Relaxed structures: Ca2ZrTiO6

In Ca2ZrTiO6, every Ti atom was replaced by Nb, Sn or Hf. Each began in the structure of Ca2ZrTiO6, and the atoms and the lattice relaxed within its symmetry.

Ca2ZrSnO6 (I4/m), held on the lattice of Ca2ZrTiO6, relaxed in PBE:
{"group": "I4/m", "cell": {"a": 5.553, "c": 8.048}, "sites": [["Ca", "4d", 0, 0.5, 0.25], ["O", "4e", 0, 0, 0.2487], ["O", "8h", 0.1719, 0.3254, 0], ["Sn", "2a", 0, 0, 0], ["Zr", "2b", 0, 0, 0.5]]}
